Relaxed structures: Rb4CuSi2O7

One point defect at a time was put into Rb4CuSi2O7: O vacancy (site 3 of 4); O vacancy (site 4 of 4); O interstitial. The perfect cell has 28 atoms. Its lattice was held, and the atoms relaxed.

Rb4CuSi2O7 (P-1), spin-polarized, relaxed in HSE06:
{"group": "P-1", "cell": {"a": 6.33, "b": 7.158, "c": 7.224, "alpha": 114.62, "beta": 100.65, "gamma": 107.92}, "sites": [["Cu", "1a", 0, 0, 0], ["O", "1h", 0.5, 0.5, 0.5], ["O", "2i", 0.0272, 0.2589, 0.2651], ["O", "2i", 0.2968, 0.6401, 0.2641], ["O", "2i", 0.3137, 0.229, 0.0664], ["Rb", "2i", 0.1801, 0.4269, 0.785], ["Rb", "2i", 0.4287, 0.9563, 0.7206], ["Si", "2i", 0.2842, 0.4194, 0.2757]]}

A neutral O vacancy (site 3 of 4) in Rb4CuSi2O7 (P-1), 28-atom cell, spin-polarized, relaxed in HSE06:
27
Lattice="-3.5277 3.2124 6.1293 -4.1135 -6.8187 0.0164 5.0191 -3.5807 6.1109" pbc="T T T"
O -4.862 -5.999 1.647
Si -3.647 -4.839 1.698
O -2.681 -5.237 3.05
Si -1.813 -5.468 4.435
Rb 1.879 -2.893 4.409
O -1.415 -7.013 4.543
O -0.543 -4.423 4.514
Rb -4.48 -2.899 4.504
O -3.628 -0.203 4.515
Rb 1.395 -6.75 4.677
Rb -0.82 0.094 4.78
O -2.7 -4.912 5.717
O 3.623 -4.923 5.723
Cu 0.897 -10.381 6.144
Cu -1.3 -3.613 6.132
O 0.099 -2.303 6.549
O -6.286 -2.245 6.533
Rb -1.863 -7.274 7.436
Rb -3.977 -0.484 7.451
O -1.169 -0.197 7.735
Rb -4.548 -4.292 7.849
Rb 1.901 -4.259 7.845
O -2.059 -2.794 7.756
Si -0.795 -1.745 7.819
O 0.082 -2 9.199
Si 0.985 -2.239 10.571
O 2.231 -1.172 10.62

A neutral O vacancy (site 3 of 4) in Rb4CuSi2O7 (P-1), 28-atom cell, spin-polarized, relaxed in PBEsol:
27
Lattice="-3.4435 3.2151 6.0782 -4.0467 -6.7756 -0.0274 4.9845 -3.5472 6.0898" pbc="T T T"
O -4.81 -5.965 1.603
Si -3.609 -4.771 1.641
O -2.616 -5.148 2.994
Si -1.746 -5.423 4.382
Rb 1.933 -2.883 4.4
O -1.367 -6.983 4.467
O -0.458 -4.384 4.473
Rb -4.34 -2.879 4.454
O -3.526 -0.219 4.465
Rb -0.759 0.08 4.734
O -2.64 -4.879 5.677
O 3.6 -4.907 5.726
Cu 0.928 -10.307 6.082
Cu -1.238 -3.575 6.081
O -6.151 -2.184 6.42
O 0.157 -2.253 6.479
Rb -1.806 -7.186 7.359
Rb -3.885 -0.441 7.386
Rb -4.487 -4.225 7.74
O -2.02 -2.757 7.695
O -1.119 -0.143 7.678
Rb 1.873 -4.213 7.781
Si -0.749 -1.701 7.755
O 0.135 -1.964 9.14
Si 1.054 -2.212 10.511
O 2.302 -1.133 10.555
Rb -2.029 -3.509 10.686

A neutral O vacancy (site 3 of 4) in Rb4CuSi2O7 (P-1), 28-atom cell, spin-polarized, relaxed in r2SCAN:
27
Lattice="-3.4879 3.2229 6.0957 -4.0777 -6.799 -0.0117 4.9896 -3.5538 6.0728" pbc="T T T"
O -4.839 -5.981 1.62
Si -3.634 -4.802 1.664
O -2.656 -5.198 3.012
Si -1.78 -5.443 4.391
Rb 1.914 -2.879 4.396
O -1.391 -6.991 4.489
O -0.508 -4.395 4.464
Rb -4.392 -2.88 4.488
O -3.577 -0.201 4.489
Rb -0.778 0.081 4.72
O -2.666 -4.896 5.68
O 3.605 -4.91 5.696
Cu 0.9 -10.333 6.08
Cu -1.274 -3.584 6.081
O 0.114 -2.261 6.486
O -6.229 -2.199 6.463
Rb -1.86 -7.208 7.4
Rb -3.946 -0.441 7.428
O -2.048 -2.76 7.7
O -1.147 -0.159 7.681
Rb -4.534 -4.249 7.762
Rb 1.857 -4.231 7.773
Si -0.782 -1.709 7.759
O 0.1 -1.972 9.137
Si 1.01 -2.209 10.507
O 2.251 -1.133 10.548
Rb -2.073 -3.527 10.688

A neutral O vacancy (site 4 of 4) in Rb4CuSi2O7 (P-1), 28-atom cell, spin-polarized, relaxed in HSE06:
27
Lattice="-3.5277 3.2124 6.1293 -4.1135 -6.8187 0.0164 5.0191 -3.5807 6.1109" pbc="T T T"
Cu -4.125 -6.785 0.145
Si -3.628 -5.008 1.656
O -4.864 -6.071 1.808
O -2.559 -5.165 2.92
Si -1.811 -5.421 4.385
Rb -4.546 -2.899 4.374
Rb 1.917 -2.892 4.433
O -1.47 -6.974 4.501
O -0.532 -4.399 4.506
O -3.651 -0.211 4.57
Rb 1.345 -6.673 4.759
Rb -0.86 0.071 4.815
O -2.755 -4.829 5.604
O 3.483 -4.982 5.695
Cu -1.312 -3.571 6.103
O 0.094 -2.275 6.52
Rb -1.819 -7.28 7.394
Rb -3.945 -0.362 7.5
O 0.984 -7.046 7.662
Rb -4.469 -4.34 7.847
Rb 1.828 -4.309 7.846
O -2.022 -2.802 7.772
Si -0.76 -1.744 7.83
O -1.154 -0.198 7.766
O 0.182 -1.993 9.165
Si 0.957 -2.239 10.627
O 2.221 -1.182 10.758

A neutral O vacancy (site 4 of 4) in Rb4CuSi2O7 (P-1), 28-atom cell, spin-polarized, relaxed in PBEsol (doubtful):
27
Lattice="-3.4435 3.2151 6.0782 -4.0467 -6.7756 -0.0274 4.9845 -3.5472 6.0898" pbc="T T T"
Cu -0.063 0.013 0.172
Si -3.61 -4.991 1.61
O -0.812 0.726 1.791
O -2.475 -5.185 2.796
Si -1.732 -5.394 4.303
Rb -4.401 -2.87 4.32
O -1.394 -6.959 4.431
O -0.45 -4.368 4.376
Rb 1.93 -2.873 4.406
O -3.564 -0.204 4.536
Rb 1.372 -6.607 4.662
O -2.684 2.427 4.695
Rb -0.795 0.026 4.805
O -2.728 -4.807 5.487
O 3.468 -4.929 5.727
Cu -1.253 -3.531 6.034
O 0.184 -2.216 6.478
Rb -1.782 -7.145 7.261
O 1.018 -6.986 7.547
Rb -3.834 -0.335 7.477
Rb -4.35 -4.281 7.726
O -1.093 -0.135 7.699
Rb 1.756 -4.247 7.787
O -1.962 -2.76 7.779
Si -0.7 -1.695 7.778
O 0.27 -1.891 9.129
Si 1.027 -2.188 10.59

A neutral O vacancy (site 4 of 4) in Rb4CuSi2O7 (P-1), 28-atom cell, spin-polarized, relaxed in r2SCAN:
27
Lattice="-3.4879 3.2229 6.0957 -4.0777 -6.799 -0.0117 4.9896 -3.5538 6.0728" pbc="T T T"
Cu -4.093 -6.759 0.111
Si -3.601 -5 1.606
O -4.87 -6.035 1.758
O -2.574 -5.166 2.91
Rb -4.445 -2.89 4.335
Si -1.779 -5.41 4.35
O -0.511 -4.366 4.444
Rb 1.939 -2.871 4.414
O -1.423 -6.96 4.462
O -3.605 -0.201 4.538
Rb 1.377 -6.661 4.68
Rb -0.817 0.069 4.758
O -2.71 -4.83 5.588
O 3.488 -4.945 5.676
Cu -1.29 -3.546 6.055
O 0.104 -2.238 6.464
Rb -1.795 -7.214 7.362
Rb -3.936 -0.314 7.484
O 1.018 -6.999 7.564
O -2.015 -2.768 7.722
O -1.143 -0.157 7.705
Rb -4.449 -4.295 7.762
Rb 1.785 -4.271 7.772
Si -0.754 -1.704 7.772
O 0.187 -1.95 9.111
Si 0.985 -2.2 10.56
O 2.247 -1.135 10.679

A neutral O interstitial in Rb4CuSi2O7 (P-1), 28-atom cell, spin-polarized, relaxed in HSE06:
29
Lattice="-3.5277 3.2124 6.1293 -4.1135 -6.8187 0.0164 5.0191 -3.5807 6.1109" pbc="T T T"
Si -3.669 -5.01 1.708
O -3.027 -5.464 3.173
O -0.706 -4.539 3.875
Si -1.949 -5.554 4.406
Rb -4.44 -2.919 4.432
Rb 2.008 -2.809 4.422
O -3.729 -0.197 4.36
O -1.448 -7.04 4.599
Rb 1.426 -6.815 4.774
Rb -0.95 0.019 4.799
O 0.018 -4.481 5.142
O 3.665 -4.948 5.715
O -2.591 -4.82 5.711
Cu -3.516 3.18 6.111
Cu -1.197 -3.579 6.31
O -6.22 -2.363 6.634
O 0.075 -2.123 6.586
Rb -4.047 -0.428 7.328
Rb -1.752 -7.236 7.458
O 0.022 -9.52 7.58
Rb 1.799 -4.307 7.709
O -1.285 -0.063 7.726
O 1.116 -7.019 7.802
O -2.062 -2.694 7.801
Si -0.84 -1.589 7.842
Rb -4.435 -4.266 7.856
O 0.059 -1.775 9.212
Si 0.972 -2.215 10.511
O 2.277 -1.218 10.616

A neutral O interstitial in Rb4CuSi2O7 (P-1), 28-atom cell, spin-polarized, relaxed in PBEsol:
29
Lattice="-3.4435 3.2151 6.0782 -4.0467 -6.7756 -0.0274 4.9845 -3.5472 6.0898" pbc="T T T"
Si -3.594 -4.95 1.642
O -2.875 -5.396 3.081
O -0.558 -4.509 3.877
O -3.637 -0.195 4.326
Si -1.843 -5.523 4.362
Rb -4.297 -2.89 4.374
Rb 1.979 -2.815 4.394
O -1.375 -7.032 4.54
Rb -0.884 0.048 4.746
O 0.071 -4.527 5.221
O 3.626 -4.895 5.698
O -2.551 -4.801 5.654
Cu -1.165 -3.57 6.297
O -6.079 -2.283 6.481
O 0.099 -2.085 6.497
Rb -3.976 -0.375 7.269
Rb -1.684 -7.156 7.377
O 0.063 -9.453 7.538
Rb 1.777 -4.235 7.648
O 1.138 -6.919 7.728
O -2.052 -2.646 7.743
O -1.25 -0.008 7.656
Rb -4.383 -4.205 7.75
Si -0.813 -1.545 7.766
O 0.105 -1.744 9.132
Si 1.029 -2.171 10.441
O 2.339 -1.164 10.532
Rb -1.985 -3.591 10.776
Cu 1.55 -0.346 12.137

A neutral O interstitial in Rb4CuSi2O7 (P-1), 28-atom cell, spin-polarized, relaxed in r2SCAN:
29
Lattice="-3.4879 3.2229 6.0957 -4.0777 -6.799 -0.0117 4.9896 -3.5538 6.0728" pbc="T T T"
Si -3.615 -4.967 1.655
O -2.857 -5.372 3.076
O -0.554 -4.553 3.934
O -3.691 -0.173 4.343
Si -1.867 -5.539 4.372
Rb -4.349 -2.89 4.396
Rb 1.932 -2.826 4.389
O -1.435 -7.049 4.544
Rb -0.898 0.06 4.716
O 0.065 -4.577 5.29
O 3.632 -4.898 5.674
O -2.574 -4.819 5.653
Cu -1.196 -3.584 6.31
O -6.166 -2.292 6.506
O 0.056 -2.091 6.514
Rb -4.046 -0.377 7.305
Rb -1.738 -7.183 7.407
O 0.066 -9.497 7.573
Rb 1.77 -4.255 7.643
O 1.103 -6.955 7.711
O -2.097 -2.634 7.732
O -1.284 -0.016 7.653
Rb -4.437 -4.225 7.767
Si -0.857 -1.545 7.767
O 0.04 -1.756 9.138
Si 0.975 -2.164 10.435
O 2.275 -1.155 10.511
Rb -2.038 -3.615 10.757
Cu 1.508 -0.345 12.139
